Relaxed structures: In8P4As3Sb

In In8P4As3Sb, one In atom in 16 (site 7 of 8) was replaced by Cd, Sn or Hg. All runs used one cell of 32 atoms, in which the atoms and the lattice relaxed.

Cd substituting for In (site 7 of 8) in In8P4As3Sb (Cm), 1 in 16, relaxed in r2SCAN:
32
Lattice="0.6798 4.2453 -7.4151 -0.6802 4.2415 7.4128 14.1244 2.1209 -0.0445" pbc="T T T"
In 1.357 4.245 -4.868
P 3.917 4.246 -4.657
In 12.016 4.246 -3.921
P 0.433 2.127 -3.683
P 0.418 6.363 -3.688
In 8.177 6.401 -3.091
As 10.864 6.357 -2.846
In 4.578 4.244 -2.172
As 7.206 4.243 -1.907
As 7.204 8.488 -1.865
In 1.046 2.122 -1.164
In 1.042 6.365 -1.168
As 3.654 2.116 -0.915
As 3.651 6.372 -0.917
In 11.713 2.09 -0.373
In 11.707 6.393 -0.376
P 0.098 4.242 -0.005
P 0.104 8.489 -0.003
In 7.598 4.243 0.716
Cd 7.57 8.485 0.733
Sb 10.43 4.242 0.89
Sb 10.378 8.487 0.894
In 4.234 2.136 1.688
In 4.231 6.349 1.686
P 6.773 2.129 1.873
P 6.772 6.357 1.873
In 0.651 4.242 2.546
P 3.2 4.242 2.759
In 11.313 4.239 3.524
In 7.5 6.327 4.323
As 10.19 6.373 4.568
In 3.924 4.242 5.224

Cd substituting for In (site 7 of 8) in In8P4As3Sb (Cm), 1 in 16, relaxed in PBEsol:
32
Lattice="0.678 4.2227 -7.3797 -0.6784 4.2175 7.3766 14.0561 2.1093 -0.0473" pbc="T T T"
P 7.422 6.333 -5.518
In 1.351 4.223 -4.847
P 3.898 4.223 -4.637
In 11.965 4.222 -3.913
P 0.437 2.116 -3.665
P 0.42 6.328 -3.671
In 8.14 6.369 -3.078
As 10.811 6.32 -2.84
In 4.555 4.22 -2.165
As 7.173 4.22 -1.9
As 7.175 8.442 -1.841
In 1.039 2.11 -1.158
In 1.036 6.331 -1.162
As 3.639 2.103 -0.908
As 3.636 6.339 -0.912
In 11.653 2.076 -0.373
In 11.65 6.362 -0.378
P 0.098 4.219 -0.004
P 0.102 8.442 -0.003
In 7.559 4.219 0.712
Cd 7.528 8.438 0.738
Sb 10.374 4.22 0.879
Sb 10.309 8.44 0.884
In 4.215 2.123 1.682
In 4.212 6.315 1.68
P 6.742 6.328 1.861
In 0.646 4.218 2.532
P 3.184 4.218 2.743
In 11.261 4.215 3.5
In 7.465 6.289 4.3
As 10.139 6.339 4.539
In 3.907 4.218 5.194

Sn substituting for In (site 7 of 8) in In8P4As3Sb (Cm), 1 in 16, relaxed in r2SCAN:
32
Lattice="0.6597 4.3324 -7.3899 -0.6602 4.3338 7.3907 14.0384 2.166 -0.0129" pbc="T T T"
In 1.304 4.332 -4.858
P 3.882 4.332 -4.65
In 11.907 4.334 -3.85
P 0.44 6.496 -3.684
In 8.192 6.496 -3.025
As 10.841 6.503 -2.82
In 4.508 4.332 -2.157
As 7.145 4.332 -1.909
In 0.968 2.168 -1.147
In 0.979 6.498 -1.145
As 3.6 2.174 -0.916
As 3.608 6.492 -0.913
In 11.584 2.184 -0.331
In 11.585 6.48 -0.326
P 0.082 4.338 -0.002
P 0.08 8.661 -0.011
In 7.629 4.333 0.694
Sn 7.58 8.667 0.786
Sb 10.412 4.331 0.916
Sb 10.408 8.666 0.895
In 4.165 2.174 1.682
In 4.169 6.493 1.684
P 6.743 2.225 1.877
P 6.746 6.441 1.877
In 0.642 4.335 2.545
P 3.22 4.334 2.763
In 11.271 4.331 3.538
P -0.238 6.503 3.7
In 7.534 6.505 4.364
As 10.183 6.495 4.566
In 3.84 4.334 5.262
As 6.495 4.334 5.525

Sn substituting for In (site 7 of 8) in In8P4As3Sb (Cm), 1 in 16, relaxed in PBEsol:
32
Lattice="0.653 4.2928 -7.3997 -0.6507 4.2872 7.3966 13.9745 2.1489 -0.0043" pbc="T T T"
P 7.371 6.444 -5.51
In 1.286 4.291 -4.865
P 3.852 4.292 -4.647
In 11.869 4.292 -3.818
P 0.453 6.44 -3.682
In 8.17 6.407 -3.039
As 10.8 6.448 -2.802
In 4.465 4.29 -2.166
As 7.092 4.292 -1.894
In 0.954 2.144 -1.149
In 0.968 6.436 -1.148
As 3.577 2.151 -0.91
As 3.59 6.433 -0.909
In 11.525 2.17 -0.31
In 11.531 6.418 -0.312
P 0.079 4.296 0.002
P 0.074 8.576 -0.001
In 7.586 4.289 0.697
Sn 7.571 8.581 0.702
Sb 10.37 8.583 0.941
Sb 10.355 4.296 0.95
In 4.144 2.137 1.677
In 4.151 6.444 1.678
P 6.724 6.431 1.888
In 0.652 4.29 2.534
P 3.223 4.292 2.751
In 11.243 4.292 3.554
P -0.217 6.432 3.71
In 7.516 6.463 4.361
As 10.145 6.427 4.597
In 3.805 4.29 5.245
As 6.456 4.289 5.469

Hg substituting for In (site 7 of 8) in In8P4As3Sb (Cm), 1 in 16, relaxed in r2SCAN:
32
Lattice="0.6791 4.2485 -7.4091 -0.6803 4.2381 7.403 14.1341 2.1196 -0.0439" pbc="T T T"
In 1.359 4.247 -4.867
P 3.921 4.247 -4.656
In 12.025 4.245 -3.934
P 0.433 2.129 -3.685
P 0.419 6.364 -3.69
In 8.2 6.398 -3.078
As 10.879 6.355 -2.847
In 4.579 4.243 -2.172
As 7.208 4.243 -1.913
As 7.211 8.488 -1.86
In 1.042 2.122 -1.166
In 1.044 6.366 -1.171
As 3.653 2.116 -0.917
As 3.654 6.373 -0.921
In 11.719 2.08 -0.368
In 11.716 6.403 -0.374
P 0.099 4.244 -0.009
P 0.102 8.488 -0.009
In 7.627 4.241 0.701
Hg 7.525 8.482 0.768
Sb 10.449 4.244 0.883
Sb 10.35 8.487 0.882
In 4.233 2.135 1.683
In 4.23 6.347 1.68
P 6.775 2.139 1.877
P 6.773 6.342 1.875
In 0.653 4.24 2.54
P 3.202 4.24 2.755
In 11.324 4.236 3.517
In 7.525 6.327 4.327
As 10.207 6.372 4.56
In 3.929 4.24 5.22

Hg substituting for In (site 7 of 8) in In8P4As3Sb (Cm), 1 in 16, relaxed in PBEsol:
32
Lattice="0.6772 4.2244 -7.3738 -0.6783 4.2163 7.369 14.0679 2.1083 -0.0457" pbc="T T T"
In 1.354 4.224 -4.846
P 3.903 4.224 -4.636
In 11.977 4.223 -3.923
P 0.437 2.117 -3.667
P 0.42 6.328 -3.672
In 8.161 6.367 -3.064
As 10.827 6.319 -2.839
In 4.556 4.22 -2.165
As 7.175 4.22 -1.904
As 7.181 8.442 -1.832
In 1.036 2.11 -1.16
In 1.038 6.331 -1.165
As 3.638 2.103 -0.91
As 3.639 6.339 -0.914
In 11.664 2.065 -0.369
In 11.66 6.371 -0.374
P 0.098 4.221 -0.007
P 0.102 8.441 -0.007
In 7.585 4.219 0.7
Hg 7.491 8.437 0.773
Sb 10.394 4.219 0.873
Sb 10.288 8.44 0.876
In 4.215 2.124 1.678
In 4.211 6.313 1.676
P 6.746 2.122 1.867
P 6.744 6.315 1.867
In 0.648 4.217 2.527
P 3.186 4.218 2.74
In 11.273 4.213 3.494
In 7.489 6.289 4.307
As 10.157 6.34 4.532
In 3.912 4.218 5.19
